Relaxed structures: ZnGeN2

In ZnGeN2, one Zn atom in 8 was replaced by Be, Nb or W. All runs used one cell of 32 atoms, in which the atoms and the lattice relaxed.

ZnGeN2 (Pna21), relaxed in PBEsol:
{"group": "Pna2_1", "cell": {"a": 5.446, "b": 6.409, "c": 5.187}, "sites": [["Ge", "4a", 0.0772, 0.6255, 0.9999], ["N", "4a", 0.0673, 0.6114, 0.3598], ["N", "4a", 0.0967, 0.1389, 0.3906], ["Zn", "4a", 0.084, 0.1247, 0.9996]]}

Be substituting for Zn in ZnGeN2 (Pna21), 1 in 8, relaxed in PBEsol:
32
Lattice="-5.4124 -0.0005 -5.1449 5.4142 -0.0013 -5.1468 0.0014 -6.3471 -5.147" pbc="T T T"
N 0.515 -5.478 -13.454
Ge -0.408 -3.999 -12.831
N -3.099 -5.631 -11.043
N 2.179 -5.65 -10.946
N -0.265 -4.022 -10.947
Be 0.495 -5.542 -10.292
Zn -2.225 -3.991 -10.295
Zn 3.148 -3.978 -10.297
Ge 0.431 -2.399 -10.293
N 0.534 -5.455 -8.464
N 0.362 -2.45 -8.434
N -2.324 -0.717 -8.431
N -2.198 -4.07 -8.271
N 3.243 -4.051 -8.276
Ge 2.271 -5.551 -7.762
Ge -0.415 -3.985 -7.763
Ge -3.161 -5.555 -7.682
Zn -3.157 -2.387 -7.713
Zn 2.257 -2.384 -7.722
Zn -0.448 -0.781 -7.678
N -0.379 -3.87 -5.895
N -3.203 -2.272 -5.7
N 2.193 -2.319 -5.703
N 4.871 -0.899 -5.741
N -0.439 -0.74 -5.637
Zn 0.442 -5.558 -5.158
Ge 0.419 -2.356 -5.143
Ge -2.26 -0.754 -5.141
Ge 3.103 -0.798 -5.144
N 0.362 -2.478 -3.277
N -2.348 -0.695 -3.276
Zn -0.442 -0.767 -2.612

Nb substituting for Zn in ZnGeN2 (Pna21), 1 in 8, spin-polarized, relaxed in PBEsol:
32
Lattice="-5.4993 -0.0024 -5.2057 5.505 0.0076 -5.2118 -0.0031 -6.4867 -5.2055" pbc="T T T"
N 0.535 -5.58 -13.446
Ge -0.45 -4.011 -13.035
N -3.121 -5.771 -11.122
N 2.434 -5.766 -11.148
N -0.404 -3.872 -11.148
Nb 0.43 -5.695 -10.643
Zn -2.318 -4.039 -10.405
Zn 3.238 -4.028 -10.407
Ge 0.429 -2.373 -10.392
N 0.543 -5.577 -8.461
N 0.378 -2.517 -8.524
N -2.383 -0.725 -8.525
N -2.202 -4.127 -8.376
N 3.269 -4.136 -8.378
Ge -3.123 -5.664 -7.833
Ge 2.327 -5.669 -7.809
Ge -0.407 -4.062 -7.816
Zn -3.215 -2.437 -7.805
Zn 2.286 -2.424 -7.806
Zn -0.486 -0.838 -7.832
N -0.362 -3.994 -5.923
N -3.299 -2.363 -5.772
N 2.226 -2.329 -5.774
N -0.583 -0.985 -5.798
N 4.989 -0.857 -5.777
Zn 0.465 -5.677 -5.16
Ge 0.439 -2.473 -5.199
Ge -2.369 -0.847 -5.196
Ge 3.21 -0.828 -5.186
N 0.378 -2.512 -3.328
N -2.369 -0.735 -3.325
Zn -0.444 -0.794 -2.618

W substituting for Zn in ZnGeN2 (Pna21), 1 in 8, spin-polarized, relaxed in PBEsol:
32
Lattice="-5.487 -0.0046 -5.1943 5.5076 0.029 -5.216 -0.0096 -6.4433 -5.19" pbc="T T T"
N 0.555 -5.523 -13.504
Ge -0.411 -3.991 -12.993
N -3.151 -5.698 -11.109
N 2.363 -5.668 -11.119
N -0.292 -3.945 -11.097
W 0.373 -5.831 -10.553
Zn -2.237 -4.038 -10.389
Zn 3.25 -3.961 -10.39
Ge 0.426 -2.356 -10.394
N 0.536 -5.518 -8.49
N 0.391 -2.478 -8.524
N -2.354 -0.704 -8.516
N -2.197 -4.079 -8.357
N 3.294 -4.097 -8.36
Zn -0.453 -0.787 -7.86
Ge -3.138 -5.599 -7.799
Ge 2.322 -5.614 -7.804
Ge -0.407 -4.003 -7.801
Zn -3.2 -2.395 -7.779
Zn 2.297 -2.397 -7.801
N -0.354 -3.916 -5.912
N 2.289 -2.341 -5.777
N -0.621 -0.978 -5.821
N 4.954 -0.833 -5.791
N -3.299 -2.325 -5.746
Zn 0.431 -5.622 -5.177
Ge 0.506 -2.424 -5.168
Ge -2.407 -0.8 -5.172
Ge 3.16 -0.781 -5.189
N 0.383 -2.497 -3.302
N -2.381 -0.715 -3.298
Zn -0.453 -0.79 -2.616
